Computed properties of Zn2SiGeP4 (Pm)

Zn2SiGeP4 was modelled from ZnGeN2 (Cm; itself made from BN by substitution) by replacing N by P, then making a 1 + 1 superlattice of Ge and Si (11-20) planes (on the ordered crystal's own axes).

Structure relaxed by r2SCAN in the program VASP. Also run on that structure: the hybrid HSE06 (VASP). Relaxed separately: PBEsol (VASP) and the machine-learned potential MACE-MPA-0.

Computing times, on virtual CPUs of a shared Intel Xeon server
Method | k-points | One run
r2SCAN (VASP) | 10×6×6 | not given
r2SCAN (GPAW) | 10×6×6 | 9.9 min on 8 CPUs
PBEsol (VASP) | 10×6×6 | not given
r2SCAN+D3(BJ) (GPAW) | 10×6×6 | 13 min on 6 CPUs
HSE06 (VASP) | 10×6×6 | not given
MACE-MPA-0 | n/a | under 1 s on 1 CPU
One run is the wall time to compute the 8-atom cell from scratch, at fixed geometry with those k-points, plus any analysis of its bands, orbitals and charges, which differs between methods. HSE06 (VASP) takes its exact exchange from every second k-point along each axis.

The formation energy's elemental references include orthorhombic P. HSE06 tends to make a metal's bands too wide and its moments too large, so a GGA is often nearer to measurement. The density of states is a broadened average over interpolated bands, and can be 20% or more from the value at the Fermi level itself.

The crystal is monoclinic (Pm). Its primitive cell in extended XYZ format, in Å:
8
Lattice="0 0 3.811 6.5874 0.0089 0 -2.2239 6.2309 0" pbc="T T T"
P 0.85 4.054 1.591
P 2 0.86 3.497
P 5.274 0.904 1.591
P 4.262 4.059 3.497
Zn 5.178 3.196 1.591
Zn 6.276 0.103 3.497
Si 3.231 0.165 1.591
Ge 2.146 3.309 3.497

At 0 K, MACE-MPA-0 finds no imaginary vibration in a supercell of 64 atoms.

Formation energy (eV/atom): r2SCAN gives −0.230, PBEsol gives −0.160, MACE-MPA-0 gives −0.196
Volume per atom (Å³): r2SCAN gives 19.56, PBEsol gives 19.39, MACE-MPA-0 gives 20.09
Bulk modulus (GPa): MACE-MPA-0 gives 79
Density of states within 0.4 eV of E_F (states/eV per atom): r2SCAN gives 0.11, HSE06 gives 0.05, PBEsol gives 0.15

It has no band gap in r2SCAN. It has none in HSE06 either.